Crystal record: PdAg3Cu2Sn2 (Pm)

The starting structure is that of Ag3Sn (Pmmn), with 1/6 of the Ag replaced by Pd and 1/3 of the Ag replaced by Cu in one ordered arrangement.

Method
Structure relaxed by PBEsol in the program VASP. Relaxed separately: the machine-learned potential PET-MAD-S 1.6.

Computing times, on virtual CPUs of a shared server
Method | k-points | One run
PBEsol (VASP) | 7×8×6 | 2.5 min on 4 CPUs
PET-MAD-S 1.6 | n/a | under 1 s on 1 CPU
One run is the wall time to compute the 8-atom cell from scratch, at fixed geometry with those k-points, plus any analysis of its bands, orbitals and charges, which differs between methods.

The density of states is a broadened average over interpolated bands, and can be 20% or more from the value at the Fermi level itself.

Structure
{"space_group": "Pm (No. 6)", "abc_angstrom": [4.905, 4.546, 5.863], "angles": [90, 90.89, 90], "sites": [["Cu", "1b", 0.3217, 0.5, 0.9927], ["Cu", "1a", 0.1609, 0, 0.7635], ["Pd", "1b", 0.842, 0.5, 0.7596], ["Ag", "1a", 0.6851, 0, 0.4956], ["Ag", "1a", 0.1774, 0, 0.2393], ["Ag", "1b", 0.8309, 0.5, 0.2431], ["Sn", "1a", 0.6597, 0, 0.9784], ["Sn", "1b", 0.3223, 0.5, 0.5279]]}

Properties
Method | Formation energy (eV/atom) | Volume per atom (Å³) | Bulk modulus (GPa) | Density of states at E_F (states/eV per atom)
PBEsol | −0.103 | 16.34 | n/a | 0.31
PET-MAD-S 1.6 | −0.027 | 16.82 | 93 | n/a

It has no band gap in PBEsol.

Stability
At 0 K, PET-MAD-S 1.6 finds no imaginary vibration in a supercell of 64 atoms.